Relaxed structures: GeSe2

In GeSe2, a fraction x of the Ge atoms was replaced by Sn. Every composition used one cell of 18 atoms with 6 of these sites, and the atoms and the lattice relaxed.

GeSe2 (Fdd2), relaxed in PBEsol (GPAW):
{"group": "Fdd2", "cell": {"a": 12.407, "b": 23.573, "c": 7.1}, "sites": [["Ge", "8a", 0, 0, 0.0123], ["Ge", "16b", 0.1215, 0.1391, 0.9947], ["Se", "16b", 0.0453, 0.0758, 0.2208], ["Se", "16b", 0.0555, 0.13, 0.6812], ["Se", "16b", 0.0855, 0.2326, 0.0999]]}

SnSe2 (Fdd2), relaxed in PBEsol (GPAW):
{"group": "Fdd2", "cell": {"a": 13.255, "b": 24.796, "c": 7.339}, "sites": [["Se", "16b", 0.0332, 0.0796, 0.2317], ["Se", "16b", 0.0444, 0.1314, 0.6717], ["Se", "16b", 0.0842, 0.2389, 0.0959], ["Sn", "8a", 0, 0, 0.0183], ["Sn", "16b", 0.112, 0.1421, 0.9943]]}
